Monoclinic In2Al2As3Sb from first principles

This crystal was built from Ga2Al2As3Sb (C2; itself made from GaAs by substitution) by replacing Ga by In.

How was it computed?
PBEsol: plane-wave DFT (VASP), gave the structure
HSE06@PBE: hybrid DFT (GPAW), at the PBEsol geometry
PET-MAD-S 1.6: machine-learned potential, relaxed for itself

Computing times, on virtual CPUs of a shared server
Method | k-points | One run
PBEsol (VASP) | 5×5×5 | not given
r2SCAN (VASP) | 5×5×5 | not given
HSE06@PBE (GPAW) | 3×3×3 | 3.1 min on 2 CPUs
PET-MAD-S 1.6 | n/a | under 1 s on 1 CPU
One run is the wall time to compute the 8-atom cell from scratch, at fixed geometry with those k-points, plus any analysis of its bands, orbitals and charges, which differs between methods.

What does the calculation predict?
Band gap (eV): PBEsol gives 0.46, HSE06@PBE gives 1.15
Formation energy (eV/atom): PBEsol gives −0.245, PET-MAD-S 1.6 gives −0.415
Volume per atom (Å³): PBEsol gives 26.85, PET-MAD-S 1.6 gives 27.02
Bulk modulus (GPa): PET-MAD-S 1.6 gives 58
Harmonic-mean electron mass (m_e): PBEsol gives 0.044
Harmonic-mean hole mass (m_e): PBEsol gives 0.09

In PBEsol the gap is direct; the valence edge is mainly As p and Sb p; the conduction edge is mainly As s and In s. The tight-binding model GFN1-xTB has no result, as it failed a test of convergence.

What is known of its stability?
At 0 K, PET-MAD-S 1.6 finds no imaginary vibration in a supercell of 64 atoms.

Where are the atoms?
The crystal is monoclinic (C2). Its primitive cell in extended XYZ format, in Å:
8
Lattice="6.662 -2.9979 0.0028 6.662 2.9979 0.0028 -2.6625 0 5.3766" pbc="T T T"
Al 0.694 0.681 2.119
Al 9.968 0.681 3.263
In 6.056 0.824 4.669
In 4.606 0.824 0.713
As 5.331 2.4 2.691
As 2.606 -0.754 1.467
As 8.056 -0.754 3.915
Sb 6.662 -0.903 0.003